Computed properties of Co3Ni5Si4 (P3m1)

Co3Ni5Si4 was built from Co3Ni5Ge4 (P3m1; itself made from Ni2Ge by substitution) by replacing Ge by Si.

Structure relaxed by r2SCAN in the program VASP. Relaxed separately: PBEsol (VASP) and the machine-learned potential SevenNet-l3i5.

Computing times, on virtual CPUs of a shared Intel Xeon server
Method | k-points | One run
r2SCAN (VASP) | 10×10×3 | 4.1 min on 12 CPUs
PBEsol (VASP) | 10×10×3 | 2.8 min on 6 CPUs
SevenNet-l3i5 | n/a | 1.1 s on 1 CPU
One run is the wall time to compute the 12-atom cell from scratch, at fixed geometry with those k-points, plus any analysis of its bands, orbitals and charges, which differs between methods.

A machine-learned potential finds that this structure, once disturbed, distorts and gains at least 56 meV per atom. In a related crystal, the spin moment per atom still moved on a denser k-mesh. r2SCAN tends to overstate a metal's moments. The density of states is a broadened average over interpolated bands, and can be 20% or more from the value at the Fermi level itself. The spins were started parallel, and another order may lie lower.

Property | r2SCAN | PBEsol | SevenNet-l3i5
Formation energy (eV/atom) | −0.405 | −0.547 | −0.501
Spin moment per atom (μB) | 0.27 | 0.01 | n/a
Volume per atom (Å³) | 10.65 | 10.51 | 10.89
Bulk modulus (GPa) | n/a | n/a | 224
Density of states within 0.4 eV of E_F (states/eV per atom) | 0.53 | 0.67 | n/a

It has no band gap in r2SCAN, and the states at the Fermi level are mainly Co d and Ni d.

At 0 K, SevenNet-l3i5 finds it unstable, with imaginary vibration in a supercell of 48 atoms (down to 64i cm⁻¹).

The crystal is trigonal (P3m1). Its primitive cell in POSCAR format:
Co3Ni5Si4
1.0
3.876 0 0
-1.938 3.3567 0
0 0 9.8234
Co Ni Si
3 5 4
Direct
0 0 0.0003
0 0 0.2492
0.3333 0.6667 0.8703
0.6667 0.3333 0.1269
0.3333 0.6667 0.3814
0.6667 0.3333 0.6238
0 0 0.4997
0 0 0.7493
0.6667 0.3333 0.3709
0.3333 0.6667 0.1193
0.6667 0.3333 0.8805
0.3333 0.6667 0.6284